Monoclinic CaZn5O6 from first principles

This crystal was built from MgZn5O6 (Cm; itself made from ZnO by substitution) by replacing Mg by Ca.

The geometry is from PBE (VASP, 520 eV cutoff) under symmetry constraints. Single-point runs followed with the hybrid PBE0@PBE (GPAW). Values from the machine-learned potential MACE-MPA-0 follow a separate relaxation.

Computing times, on virtual CPUs of a shared server
Method | k-points | One run
PBE (VASP) | 9×9×4 | not given
PBE0@PBE (GPAW) | 5×5×2 | 11 min on 8 CPUs
MACE-MPA-0 | n/a | under 1 s on 1 CPU
One run is the wall time to compute the 12-atom cell from scratch, at fixed geometry with those k-points, plus any analysis of its bands, orbitals and charges, which differs between methods.

The crystal is monoclinic (Cm). Its primitive cell in POSCAR format:
CaZn5O6
1.0
0.8939 -3.2553 0
5.4569 3.2489 0.0045
-1.9176 -0.5266 7.6654
O Ca Zn
6 1 5
Direct
0.2617 0.5235 0.3732
0.986 0.972 0.3526
0.9374 0.8747 0.7568
0.6413 0.2826 0.6937
0.5951 0.1902 0.0757
0.3167 0.6333 0.0089
0.777 0.5539 0.5504
0.3924 0.7848 0.2675
0.1088 0.2176 0.2164
0.0534 0.1067 0.6196
0.721 0.442 0.9505
0.4487 0.8973 0.8953

Band gap (eV): PBE gives 1.14, PBE0@PBE gives 3.54
Formation energy (eV/atom): PBE gives −1.646, MACE-MPA-0 gives −1.774
Volume per atom (Å³): PBE gives 13.20, MACE-MPA-0 gives 13.24
Bulk modulus (GPa): MACE-MPA-0 gives 112
Harmonic-mean electron mass (m_e): PBE gives 0.201

In PBE the gap is direct; the valence edge is mainly O p and Zn d; the conduction edge is mainly Zn s and O s. The force field rigid-ion Morse has no result, as it relaxes the crystal to another structure.

At 0 K, MACE-MPA-0 finds no imaginary vibration in a supercell of 24 atoms.